Tetragonal RbLaHf2O6 from first principles

This crystal was derived from RbLaSn2O6 (P4/mmm; itself made from BaTiO3 by substitution) by replacing Sn by Hf.

Structure relaxed by PBEsol in the program Quantum ESPRESSO. Also run on that structure: the hybrid HSE06@PBE (GPAW). Relaxed separately: the machine-learned potential MACE-MPA-0.

Computing times, on virtual CPUs of a shared server
Method | k-points | One run
PBEsol (Quantum ESPRESSO) | 8×8×4 | 3.2 min on 8 CPUs
HSE06@PBE (GPAW) | 4×4×2 | not given
MACE-MPA-0 | n/a | under 1 s on 1 CPU
One run is the wall time to compute the 10-atom cell from scratch, at fixed geometry with those k-points, plus any analysis of its bands, orbitals and charges, which differs between methods.

A machine-learned potential finds that this structure, once disturbed, distorts and gains at least 14 meV per atom.

data_RbLaHf2O6
_symmetry_space_group_name_H-M 'P4/mmm'
_symmetry_Int_Tables_number 123
_cell_length_a 4.08
_cell_length_b 4.08
_cell_length_c 8.227
_cell_angle_alpha 90
_cell_angle_beta 90
_cell_angle_gamma 90
loop_
_atom_site_label
_atom_site_fract_x
_atom_site_fract_y
_atom_site_fract_z
O1 0 0 0
O2 0 0.5 0.2158
O3 0 0 0.5
Rb1 0.5 0.5 0.5
Hf1 0 0 0.2511
La1 0.5 0.5 0

Property | PBEsol | HSE06@PBE | MACE-MPA-0
Band gap (eV) | 3.40 | 5.17 | n/a
Formation energy (eV/atom) | −3.338 | n/a | −3.426
Volume per atom (Å³) | 13.70 | n/a | 14.17
Bulk modulus (GPa) | n/a | n/a | 171

In PBEsol the gap is indirect.

At 0 K, MACE-MPA-0 finds it unstable, with imaginary vibration at the zone centre (down to 76i cm⁻¹).